Relaxed structures: GaBP2

Biaxial strain was applied to GaBP2 in the (10-10) plane. Positive strain is tensile. Indices refer to the conventional cell of the ordered crystal (R3m). On the cubic axes of the simpler crystal in which B and Ga aren't told apart, (10-10) is of the type {211}. The atoms and the rest of the lattice relaxed, so that the only stress is the imposed one.

GaBP2 (R3m), +0.5% biaxial strain in the (10-10) plane, relaxed in r2SCAN (VASP):
{"group": "Cm", "cell": {"a": 6.096, "b": 3.546, "c": 6.238, "beta": 108.95}, "sites": [["B", "2a", 0.0018, 0, 0.0061], ["Ga", "2a", 0.0015, 0.5, 0.5031], ["P", "2a", 0.1129, 0, 0.3396], ["P", "2a", 0.1338, 0.5, 0.9012]]}

GaBP2 (R3m), +0.5% biaxial strain in the (10-10) plane, relaxed in PBEsol (Quantum ESPRESSO):
{"group": "Cm", "cell": {"a": 6.061, "b": 3.526, "c": 6.225, "beta": 108.86}, "sites": [["B", "2a", 0.0016, 0, 0.0051], ["Ga", "2a", 0.002, 0.5, 0.5045], ["P", "2a", 0.1123, 0, 0.338], ["P", "2a", 0.1342, 0.5, 0.9024]]}

GaBP2 (R3m), +0.5% biaxial strain in the (10-10) plane, relaxed in LDA (VASP):
{"group": "Cm", "cell": {"a": 6.027, "b": 3.506, "c": 6.183, "beta": 108.88}, "sites": [["B", "2a", 0.0016, 0, 0.0049], ["Ga", "2a", 0.0019, 0.5, 0.5044], ["P", "2a", 0.1125, 0, 0.3386], ["P", "2a", 0.1341, 0.5, 0.902]]}

GaBP2 (R3m), +1% biaxial strain in the (10-10) plane, relaxed in r2SCAN (VASP):
{"group": "Cm", "cell": {"a": 6.082, "b": 3.563, "c": 6.262, "beta": 108.77}, "sites": [["B", "2a", 0.0018, 0, 0.0065], ["Ga", "2a", 0.0019, 0.5, 0.503], ["P", "2a", 0.1124, 0, 0.3394], ["P", "2a", 0.1338, 0.5, 0.9011]]}

GaBP2 (R3m), +1% biaxial strain in the (10-10) plane, relaxed in PBEsol (Quantum ESPRESSO):
{"group": "Cm", "cell": {"a": 6.047, "b": 3.543, "c": 6.249, "beta": 108.67}, "sites": [["B", "2a", 0.0017, 0, 0.0055], ["Ga", "2a", 0.0024, 0.5, 0.5044], ["P", "2a", 0.1118, 0, 0.3378], ["P", "2a", 0.1342, 0.5, 0.9023]]}

GaBP2 (R3m), +1% biaxial strain in the (10-10) plane, relaxed in LDA (VASP):
{"group": "Cm", "cell": {"a": 6.012, "b": 3.523, "c": 6.206, "beta": 108.69}, "sites": [["B", "2a", 0.0016, 0, 0.0053], ["Ga", "2a", 0.0023, 0.5, 0.5044], ["P", "2a", 0.112, 0, 0.3384], ["P", "2a", 0.1341, 0.5, 0.9019]]}

GaBP2 (R3m), +1.5% biaxial strain in the (10-10) plane, relaxed in r2SCAN (VASP):
{"group": "Cm", "cell": {"a": 6.069, "b": 3.581, "c": 6.286, "beta": 108.59}, "sites": [["B", "2a", 0.0018, 0, 0.0069], ["Ga", "2a", 0.0023, 0.5, 0.5028], ["P", "2a", 0.112, 0, 0.3393], ["P", "2a", 0.1339, 0.5, 0.901]]}

GaBP2 (R3m), +1.5% biaxial strain in the (10-10) plane, relaxed in PBEsol (Quantum ESPRESSO):
{"group": "Cm", "cell": {"a": 6.033, "b": 3.561, "c": 6.273, "beta": 108.48}, "sites": [["B", "2a", 0.0017, 0, 0.0059], ["Ga", "2a", 0.0027, 0.5, 0.5043], ["P", "2a", 0.1113, 0, 0.3376], ["P", "2a", 0.1342, 0.5, 0.9022]]}

GaBP2 (R3m), +1.5% biaxial strain in the (10-10) plane, relaxed in LDA (VASP):
{"group": "Cm", "cell": {"a": 5.998, "b": 3.541, "c": 6.23, "beta": 108.5}, "sites": [["B", "2a", 0.0017, 0, 0.0057], ["Ga", "2a", 0.0027, 0.5, 0.5043], ["P", "2a", 0.1115, 0, 0.3382], ["P", "2a", 0.1341, 0.5, 0.9018]]}

GaBP2 (R3m), +1.5% biaxial strain in the (10-10) plane, other dimensions held, relaxed in r2SCAN (VASP):
{"group": "Cm", "cell": {"a": 6.11, "b": 3.581, "c": 6.297, "beta": 108.87}, "sites": [["B", "2a", 0.0019, 0, 0.0071], ["Ga", "2a", 0.0018, 0.5, 0.5024], ["P", "2a", 0.1124, 0, 0.3396], ["P", "2a", 0.1339, 0.5, 0.901]]}

GaBP2 (R3m), +1.5% biaxial strain in the (10-10) plane, other dimensions held, relaxed in PBEsol (Quantum ESPRESSO):
{"group": "Cm", "cell": {"a": 6.076, "b": 3.561, "c": 6.285, "beta": 108.8}, "sites": [["B", "2a", 0.0017, 0, 0.006], ["Ga", "2a", 0.0024, 0.5, 0.5037], ["P", "2a", 0.1119, 0, 0.338], ["P", "2a", 0.1341, 0.5, 0.9022]]}

GaBP2 (R3m), +1.5% biaxial strain in the (10-10) plane, other dimensions held, relaxed in LDA (VASP):
{"group": "Cm", "cell": {"a": 6.042, "b": 3.541, "c": 6.242, "beta": 108.82}, "sites": [["B", "2a", 0.0016, 0, 0.0059], ["Ga", "2a", 0.0024, 0.5, 0.5037], ["P", "2a", 0.1121, 0, 0.3386], ["P", "2a", 0.1339, 0.5, 0.9018]]}
